Relaxed structures: Li2AgSb

In Li2AgSb, every Sb atom was replaced by P, As or Bi. Each began in the structure of Li2AgSb, and the atoms and the lattice relaxed within its symmetry.

Li2AgAs (Cmcm), held on the lattice of Li2AgSb, relaxed in PBE (VASP):
{"group": "Cmcm", "cell": {"a": 8.091, "b": 7.386, "c": 5.544}, "sites": [["Ag", "4b", 0, 0.5, 0], ["As", "4c", 0, 0.2013, 0.25], ["Li", "8g", 0.1836, 0.1499, 0.75]]}
